Relaxed structures: Sn2Pt2S7Se

One point defect at a time was put into Sn2Pt2S7Se: Sn vacancy (next to 6 S); S interstitial; Sn interstitial. The perfect cell has 36 atoms. Its lattice was held, and the atoms relaxed.

Sn2Pt2S7Se (P3m1), relaxed in PBE+D3(BJ) (VASP):
{"group": "P3m1", "cell": {"a": 3.634, "c": 21.379}, "sites": [["Pt", "1c", "2/3", "1/3", 0.5018], ["Pt", "1c", "2/3", "1/3", 0.9961], ["S", "1a", 0, 0, 0.4467], ["S", "1a", 0, 0, 0.6796], ["S", "1a", 0, 0, 0.941], ["S", "1b", "1/3", "2/3", 0.0513], ["S", "1b", "1/3", "2/3", 0.3253], ["S", "1b", "1/3", "2/3", 0.5569], ["S", "1b", "1/3", "2/3", 0.819], ["Se", "1a", 0, 0, 0.1779], ["Sn", "1c", "2/3", "1/3", 0.2553], ["Sn", "1c", "2/3", "1/3", 0.7492]]}

A neutral Sn vacancy (next to 6 S) in Sn2Pt2S7Se (P3m1), 36-atom cell, spin-polarized, relaxed in PBE+D3(BJ) (VASP):
{"group": "P31m", "cell": {"a": 6.295, "c": 21.379}, "sites": [["Pt", "1a", 0, 0, 0.0304], ["Pt", "1a", 0, 0, 0.4714], ["Pt", "2b", "1/3", "2/3", 0.0291], ["Pt", "2b", "1/3", "2/3", 0.4727], ["S", "3c", 0, 0.3284, 0.3184], ["S", "3c", 0, 0.3315, 0.5279], ["S", "3c", 0, 0.3377, 0.085], ["S", "3c", 0, 0.6621, 0.4168], ["S", "3c", 0, 0.6667, 0.6742], ["S", "3c", 0, 0.6684, 0.9738], ["S", "3c", 0, 0.6726, 0.1837], ["Se", "3c", 0, 0.3333, 0.8227], ["Sn", "1a", 0, 0, 0.7447], ["Sn", "2b", "1/3", "2/3", 0.2509], ["Sn", "2b", "1/3", "2/3", 0.7448]]}

A neutral S interstitial in Sn2Pt2S7Se (P3m1), 36-atom cell, relaxed in PBE+D3(BJ) (VASP):
37
Lattice="5.4512 3.1473 0 0 -6.2945 0 0 0 -21.3791" pbc="T T T"
S 3.525 -2.484 -20.59
S 1.926 0.663 -20.59
S 0 -1.663 -20.38
S 0 -3.531 -19.712
Se 0 -6.032 -17.347
Se 1.871 -2.815 -17.32
Se 3.58 0.332 -17.32
Sn 0 -3.919 -15.746
Sn 3.637 -3.915 -15.637
Sn 1.814 -0.767 -15.637
S 1.784 -4.977 -14.182
S 0 -1.878 -14.191
S 3.667 -1.829 -14.182
S 0 -6.218 -11.788
S 1.821 -3.064 -11.787
S 3.63 0.083 -11.787
Pt 0 -4.121 -10.622
Pt 3.634 -4.122 -10.616
Pt 1.817 -0.974 -10.616
S 1.815 -5.175 -9.45
S 3.636 -2.028 -9.45
S 0 -2.031 -9.45
S 1.813 -3.271 -7.018
S 0 -0.116 -7.014
S 3.638 -0.124 -7.018
Sn 0 -4.35 -5.525
Sn 1.819 -1.2 -5.539
Sn 3.633 1.947 -5.539
S 0 -2.279 -4.056
S 3.623 -2.281 -4.048
S 1.828 0.866 -4.048
S 0 -0.326 -1.719
S 1.707 -3.513 -1.538
S 3.744 -0.366 -1.538
Pt 1.83 -1.353 -0.45
Pt 3.621 1.794 -0.45
Pt 0 -4.694 -0.316

A neutral Sn interstitial in Sn2Pt2S7Se (P3m1), 36-atom cell, relaxed in PBE+D3(BJ) (VASP):
{"group": "P31m", "cell": {"a": 6.295, "c": 21.379}, "sites": [["Pt", "1a", 0, 0, 0.0285], ["Pt", "1a", 0, 0, 0.4891], ["Pt", "2b", "1/3", "2/3", 0.0256], ["Pt", "2b", "1/3", "2/3", 0.4894], ["S", "3c", 0, 0.3325, 0.544], ["S", "3c", 0, 0.3328, 0.3261], ["S", "3c", 0, 0.3366, 0.0813], ["S", "3c", 0, 0.663, 0.6539], ["S", "3c", 0, 0.6662, 0.4349], ["S", "3c", 0, 0.6666, 0.1875], ["S", "3c", 0, 0.6684, 0.9703], ["Se", "3c", 0, 0.3649, 0.8088], ["Sn", "1a", 0, 0, 0.257], ["Sn", "1a", 0, 0, 0.7225], ["Sn", "1a", 0, 0, 0.8787], ["Sn", "2b", "1/3", "2/3", 0.2573], ["Sn", "2b", "1/3", "2/3", 0.7224]]}
